Relaxed structures: Hf2V3Fe

One point defect at a time was put into Hf2V3Fe: Hf-on-Fe antisite; Hf vacancy. The perfect cell has 24 atoms. Its lattice was held, and the atoms relaxed.

Hf2V3Fe (R-3m), relaxed in r2SCAN-L (VASP):
{"group": "R-3m", "cell": {"a": 5.168, "c": 12.059}, "sites": [["Fe", "3a", 0, 0, 0], ["Hf", "6c", 0, 0, 0.3742], ["V", "9d", 0, 0.5, 0.5]]}

A neutral Hf-on-Fe antisite in Hf2V3Fe (R-3m), 24-atom cell, relaxed in r2SCAN (VASP):
{"group": "R-3m", "cell": {"a": 10.335, "c": 11.979}, "sites": [["Fe", "9e", 0, 0.5, 0], ["Hf", "3a", 0, 0, 0], ["Hf", "6c", 0, 0, 0.3764], ["Hf", "18h", 0.0042, 0.5021, 0.3746], ["V", "18g", 0, 0.2471, 0.5], ["V", "18h", 0.0874, 0.1748, 0.1805]]}

A neutral Hf-on-Fe antisite in Hf2V3Fe (R-3m), 24-atom cell, relaxed in PBEsol (VASP):
{"group": "R-3m", "cell": {"a": 10.212, "c": 11.976}, "sites": [["Fe", "9e", 0, 0.5, 0], ["Hf", "3a", 0, 0, 0], ["Hf", "6c", 0, 0, 0.3759], ["Hf", "18h", 0.0043, 0.5022, 0.3746], ["V", "18g", 0, 0.2474, 0.5], ["V", "18h", 0.0872, 0.1744, 0.1787]]}

A neutral Hf-on-Fe antisite in Hf2V3Fe (R-3m), 24-atom cell, relaxed in r2SCAN-L (VASP):
{"group": "R-3m", "cell": {"a": 10.336, "c": 12.059}, "sites": [["Fe", "9e", 0, 0.5, 0], ["Hf", "3a", 0, 0, 0], ["Hf", "6c", 0, 0, 0.3765], ["Hf", "18h", 0.0043, 0.5021, 0.3745], ["V", "18g", 0, 0.2475, 0.5], ["V", "18h", 0.0872, 0.1743, 0.1799]]}

A neutral Hf vacancy in Hf2V3Fe (R-3m), 24-atom cell, relaxed in r2SCAN (VASP):
{"group": "R3m", "cell": {"a": 10.335, "c": 11.979}, "sites": [["Fe", "3a", 0, 0, 0.0038], ["Fe", "9b", 0.172, 0.3439, 0.3331], ["Hf", "3a", 0, 0, 0.6234], ["Hf", "9b", 0.1669, 0.3338, 0.7077], ["Hf", "9b", 0.167, 0.334, 0.9605], ["V", "9b", 0.0855, 0.1711, 0.1692], ["V", "9b", 0.1647, 0.0823, 0.8346], ["V", "18c", 0.003, 0.256, 0.4973]]}

A neutral Hf vacancy in Hf2V3Fe (R-3m), 24-atom cell, relaxed in PBEsol (VASP):
{"group": "R3m", "cell": {"a": 10.212, "c": 11.976}, "sites": [["Fe", "3a", 0, 0, 0.0033], ["Fe", "9b", 0.1713, 0.3426, 0.3322], ["Hf", "3a", 0, 0, 0.6233], ["Hf", "9b", 0.1669, 0.3339, 0.7079], ["Hf", "9b", 0.1682, 0.3365, 0.9607], ["V", "9b", 0.0855, 0.171, 0.169], ["V", "9b", 0.165, 0.0825, 0.8348], ["V", "18c", 0.0031, 0.2541, 0.4976]]}

A neutral Hf vacancy in Hf2V3Fe (R-3m), 24-atom cell, relaxed in r2SCAN-L (VASP):
{"group": "R3m", "cell": {"a": 10.336, "c": 12.059}, "sites": [["Fe", "3a", 0, 0, 0.003], ["Fe", "9b", 0.1714, 0.3428, 0.333], ["Hf", "3a", 0, 0, 0.6234], ["Hf", "9b", 0.1669, 0.3338, 0.7077], ["Hf", "9b", 0.1674, 0.3347, 0.9604], ["V", "9b", 0.0851, 0.1702, 0.1686], ["V", "9b", 0.1649, 0.0824, 0.8346], ["V", "18c", 0.0028, 0.2556, 0.4978]]}
